Relaxed structures: Ga7P5Sb2

Biaxial strain was applied to Ga7P5Sb2 in the (10-10) plane. Positive strain is tensile. Indices refer to the conventional cell of the ordered crystal (R3m). On the cubic axes of the simpler crystal in which P and Sb aren't told apart, (10-10) is of the type {211}. The atoms and the rest of the lattice relaxed, so that the only stress is the imposed one.

Ga7P5Sb2 (R3m), relaxed in PBEsol (VASP):
{"group": "R3m", "cell": {"a": 3.98, "c": 68.439}, "sites": [["Ga", "3a", 0, 0, 0.1416], ["Ga", "3a", 0, 0, 0.2857], ["Ga", "3a", 0, 0, 0.4298], ["Ga", "3a", 0, 0, 0.5741], ["Ga", "3a", 0, 0, 0.7182], ["Ga", "3a", 0, 0, 0.853], ["Ga", "3a", 0, 0, 0.9971], ["P", "3a", 0, 0, 0.1071], ["P", "3a", 0, 0, 0.2512], ["P", "3a", 0, 0, 0.3953], ["P", "3a", 0, 0, 0.8189], ["P", "3a", 0, 0, 0.963], ["Sb", "3a", 0, 0, 0.5355], ["Sb", "3a", 0, 0, 0.6796]]}

Ga7P5Sb2 (R3m), relaxed in OFR2 (VASP):
{"group": "R3m", "cell": {"a": 3.974, "c": 68.333}, "sites": [["Ga", "3a", 0, 0, 0.0027], ["Ga", "3a", 0, 0, 0.1468], ["Ga", "3a", 0, 0, 0.2821], ["Ga", "3a", 0, 0, 0.4263], ["Ga", "3a", 0, 0, 0.5701], ["Ga", "3a", 0, 0, 0.7143], ["Ga", "3a", 0, 0, 0.8584], ["P", "3a", 0, 0, 0.0369], ["P", "3a", 0, 0, 0.181], ["P", "3a", 0, 0, 0.6047], ["P", "3a", 0, 0, 0.7488], ["P", "3a", 0, 0, 0.8928], ["Sb", "3a", 0, 0, 0.3205], ["Sb", "3a", 0, 0, 0.4646]]}

Ga7P5Sb2 (R3m), -1.5% biaxial strain in the (10-10) plane, relaxed in PBEsol (VASP):
{"group": "Cm", "cell": {"a": 6.968, "b": 3.92, "c": 22.573, "beta": 95.47}, "sites": [["Ga", "2a", 0.0054, 0, 0.0085], ["Ga", "2a", 0.0707, 0.5, 0.7101], ["Ga", "2a", 0.1493, 0, 0.4408], ["Ga", "2a", 0.2142, 0.5, 0.1426], ["Ga", "2a", 0.2828, 0, 0.8451], ["Ga", "2a", 0.3581, 0.5, 0.575], ["Ga", "2a", 0.4269, 0, 0.2774], ["P", "2a", 0.0355, 0, 0.1115], ["P", "2a", 0.1044, 0.5, 0.8144], ["P", "2a", 0.1793, 0, 0.5438], ["P", "2a", 0.2484, 0.5, 0.2469], ["P", "2a", 0.3921, 0.5, 0.6792], ["Sb", "2a", 0.3193, 0, 0.9612], ["Sb", "2a", 0.4633, 0, 0.3935]]}

Ga7P5Sb2 (R3m), -0.75% biaxial strain in the (10-10) plane, relaxed in PBEsol (VASP):
{"group": "Cm", "cell": {"a": 6.936, "b": 3.95, "c": 22.751, "beta": 95.6}, "sites": [["Ga", "2a", 0.0047, 0, 0.0086], ["Ga", "2a", 0.0705, 0.5, 0.7103], ["Ga", "2a", 0.1486, 0, 0.4408], ["Ga", "2a", 0.2143, 0.5, 0.1428], ["Ga", "2a", 0.2823, 0, 0.8453], ["Ga", "2a", 0.3582, 0.5, 0.5751], ["Ga", "2a", 0.4262, 0, 0.2776], ["P", "2a", 0.0362, 0, 0.1113], ["P", "2a", 0.1045, 0.5, 0.8142], ["P", "2a", 0.1801, 0, 0.5436], ["P", "2a", 0.2485, 0.5, 0.2467], ["P", "2a", 0.3925, 0.5, 0.679], ["Sb", "2a", 0.3197, 0, 0.9612], ["Sb", "2a", 0.4636, 0, 0.3935]]}

Ga7P5Sb2 (R3m), +0.75% biaxial strain in the (10-10) plane, relaxed in PBEsol (VASP):
{"group": "Cm", "cell": {"a": 6.852, "b": 4.01, "c": 23.107, "beta": 95.9}, "sites": [["Ga", "2a", 0.0011, 0, 0.0088], ["Ga", "2a", 0.07, 0.5, 0.7105], ["Ga", "2a", 0.1456, 0, 0.4411], ["Ga", "2a", 0.2141, 0.5, 0.1431], ["Ga", "2a", 0.2815, 0, 0.8456], ["Ga", "2a", 0.3585, 0.5, 0.5754], ["Ga", "2a", 0.4254, 0, 0.278], ["P", "2a", 0.0376, 0, 0.1109], ["P", "2a", 0.105, 0.5, 0.8139], ["P", "2a", 0.182, 0, 0.5432], ["P", "2a", 0.2489, 0.5, 0.2464], ["P", "2a", 0.3934, 0.5, 0.6786], ["Sb", "2a", 0.3212, 0, 0.9611], ["Sb", "2a", 0.4657, 0, 0.3935]]}

Ga7P5Sb2 (R3m), +1.5% biaxial strain in the (10-10) plane, relaxed in PBEsol (VASP):
{"group": "Cm", "cell": {"a": 6.823, "b": 4.039, "c": 23.284, "beta": 96.03}, "sites": [["Ga", "2a", 0.0004, 0, 0.0088], ["Ga", "2a", 0.0697, 0.5, 0.7106], ["Ga", "2a", 0.145, 0, 0.4412], ["Ga", "2a", 0.214, 0.5, 0.1431], ["Ga", "2a", 0.2811, 0, 0.8457], ["Ga", "2a", 0.3584, 0.5, 0.5755], ["Ga", "2a", 0.4251, 0, 0.2782], ["P", "2a", 0.038, 0, 0.1107], ["P", "2a", 0.1052, 0.5, 0.8138], ["P", "2a", 0.1824, 0, 0.5431], ["P", "2a", 0.2492, 0.5, 0.2462], ["P", "2a", 0.3937, 0.5, 0.6784], ["Sb", "2a", 0.3216, 0, 0.9611], ["Sb", "2a", 0.4662, 0, 0.3936]]}

Ga7P5Sb2 (R3m), +1.5% biaxial strain in the (10-10) plane, relaxed in r2SCAN (VASP):
{"group": "Cm", "cell": {"a": 6.854, "b": 4.049, "c": 23.351, "beta": 95.94}, "sites": [["Ga", "2a", 0.0014, 0, 0.0083], ["Ga", "2a", 0.0696, 0.5, 0.7109], ["Ga", "2a", 0.1461, 0, 0.4406], ["Ga", "2a", 0.2141, 0.5, 0.143], ["Ga", "2a", 0.2806, 0, 0.8464], ["Ga", "2a", 0.3579, 0.5, 0.5753], ["Ga", "2a", 0.4259, 0, 0.2787], ["P", "2a", 0.0377, 0, 0.1103], ["P", "2a", 0.1042, 0.5, 0.8139], ["P", "2a", 0.1816, 0, 0.5426], ["P", "2a", 0.2494, 0.5, 0.246], ["P", "2a", 0.3933, 0.5, 0.6783], ["Sb", "2a", 0.3217, 0, 0.9617], ["Sb", "2a", 0.4665, 0, 0.3939]]}

Ga7P5Sb2 (R3m), +1.5% biaxial strain in the (10-10) plane, relaxed in OFR2 (VASP):
{"group": "Cm", "cell": {"a": 6.801, "b": 4.032, "c": 23.247, "beta": 95.99}, "sites": [["Ga", "2a", 0.0024, 0, 0.0083], ["Ga", "2a", 0.0689, 0.5, 0.7109], ["Ga", "2a", 0.1464, 0, 0.4406], ["Ga", "2a", 0.2135, 0.5, 0.1431], ["Ga", "2a", 0.2802, 0, 0.8465], ["Ga", "2a", 0.3582, 0.5, 0.5752], ["Ga", "2a", 0.4246, 0, 0.2789], ["P", "2a", 0.0376, 0, 0.1103], ["P", "2a", 0.1041, 0.5, 0.814], ["P", "2a", 0.1823, 0, 0.5426], ["P", "2a", 0.2485, 0.5, 0.2461], ["P", "2a", 0.393, 0.5, 0.6782], ["Sb", "2a", 0.3231, 0, 0.9614], ["Sb", "2a", 0.4672, 0, 0.3937]]}

Ga7P5Sb2 (R3m), +1.5% biaxial strain in the (10-10) plane, other dimensions held, relaxed in PBEsol (VASP):
{"group": "Cm", "cell": {"a": 6.893, "b": 4.039, "c": 23.269, "beta": 95.67}, "sites": [["Ga", "2a", 0.0748, 0.5, 0.7219], ["Ga", "2a", 0.1415, 0, 0.4246], ["Ga", "2a", 0.2191, 0.5, 0.1544], ["Ga", "2a", 0.2859, 0, 0.8569], ["Ga", "2a", 0.3543, 0.5, 0.5589], ["Ga", "2a", 0.4302, 0, 0.2894], ["Ga", "2a", 0.499, 0.5, 0.9914], ["P", "2a", 0.1066, 0, 0.3215], ["P", "2a", 0.2512, 0, 0.7537], ["P", "2a", 0.3179, 0.5, 0.4569], ["P", "2a", 0.3954, 0, 0.1862], ["P", "2a", 0.4623, 0.5, 0.8893], ["Sb", "2a", 0.0336, 0.5, 0.6063], ["Sb", "2a", 0.1782, 0.5, 0.0387]]}
